Relaxed structures: In2PSb

Films of In2PSb with (010) faces were cut to different thicknesses. Each has the bulk's composition, and bare surfaces. Indices refer to the conventional cell of the ordered crystal (P21/m). The in-plane lattice was held at the bulk's, and all atoms relaxed.

In2PSb (P21/m), relaxed in PBEsol (GPAW):
{"group": "P2_1/m", "cell": {"a": 3.135, "b": 5.502, "c": 10.823, "beta": 90.12}, "sites": [["In", "2e", 0.1731, 0.75, 0.3612], ["In", "2e", 0.2424, 0.25, 0.0975], ["P", "2e", 0.2552, 0.75, 0.1154], ["Sb", "2e", 0.2542, 0.75, 0.6383]]}

The (010) surface of In2PSb (P21/m), 5.5 Å film, relaxed in r2SCAN (VASP):
8
Lattice="10.8812 0.0246 0 0.002 3.1982 0 0 0 15.7576" pbc="T T F"
Sb 4.017 2.422 6.1
P 9.643 2.415 6.332
In 1.051 0.783 6.756
In 6.95 2.415 6.947
In 3.933 0.808 8.811
In 9.833 2.44 9.002
P 1.24 0.808 9.426
Sb 6.867 0.801 9.657

The (010) surface of In2PSb (P21/m), 5.5 Å film, relaxed in PBEsol (GPAW):
8
Lattice="10.8244 -0.0028 0 -0.0059 3.135 0 0 0 15.7576" pbc="T T F"
Sb 3.976 2.34 6.14
P 9.581 2.357 6.327
In 1.068 0.806 6.776
In 6.912 2.348 6.91
In 3.906 0.785 8.848
In 9.751 2.326 8.981
P 1.237 0.775 9.43
Sb 6.842 0.793 9.617

The (010) surface of In2PSb (P21/m), 8.3 Å film, relaxed in r2SCAN (VASP):
12
Lattice="10.8812 0.0246 0 0.002 3.1982 0 0 0 18.5152" pbc="T T F"
Sb 3.93 2.341 6.186
In 7.022 1.887 6.442
P 9.631 2.623 6.661
In 1.169 1.736 6.869
P 1.356 0.577 9.258
Sb 6.733 0.733 9.258
In 3.931 2.75 9.258
In 9.59 3.077 9.258
In 1.169 1.736 11.646
P 9.631 2.623 11.855
In 7.022 1.887 12.073
Sb 3.93 2.341 12.33

The (010) surface of In2PSb (P21/m), 8.3 Å film, relaxed in PBEsol (GPAW):
12
Lattice="10.8244 -0.0028 0 -0.0059 3.135 0 0 0 18.5152" pbc="T T F"
Sb 3.934 2.28 6.22
In 6.976 1.889 6.481
P 9.569 2.616 6.634
In 1.139 1.626 6.827
P 1.361 0.565 9.258
Sb 6.691 0.693 9.258
In 3.897 2.625 9.258
In 9.532 2.966 9.258
In 1.139 1.626 11.688
P 9.569 2.616 11.882
In 6.976 1.889 12.034
Sb 3.934 2.28 12.295

The (010) surface of In2PSb (P21/m), 11.0 Å film, relaxed in r2SCAN (VASP):
16
Lattice="10.8812 0.0246 0 0.002 3.1982 0 0 0 21.2728" pbc="T T F"
In 7.116 1.884 6.177
Sb 3.844 2.064 6.284
P 9.85 2.707 6.571
In 1.117 1.207 6.815
Sb 6.752 0.723 9.07
In 3.821 2.508 9.209
In 9.65 2.954 9.201
P 1.369 0.733 9.423
P 9.514 2.49 11.849
In 1.233 0.269 12.072
In 7.062 0.715 12.063
Sb 4.131 2.5 12.203
In 9.767 2.016 14.457
P 1.033 0.516 14.702
Sb 7.039 1.159 14.989
In 3.768 1.339 15.096

The (010) surface of In2PSb (P21/m), 11.0 Å film, relaxed in PBEsol (GPAW):
16
Lattice="10.8244 -0.0028 0 -0.0059 3.135 0 0 0 21.2728" pbc="T T F"
In 7.048 1.855 6.296
Sb 3.882 2.106 6.297
P 9.715 2.636 6.593
In 1.118 1.238 6.818
Sb 6.693 0.702 9.127
In 3.799 2.48 9.192
In 9.581 2.851 9.206
P 1.359 0.72 9.424
P 9.459 2.412 11.849
In 1.237 0.281 12.066
In 7.019 0.652 12.081
Sb 4.126 2.431 12.146
In 9.7 1.895 14.454
P 1.103 0.497 14.68
Sb 6.936 1.026 14.976
In 3.771 1.278 14.977
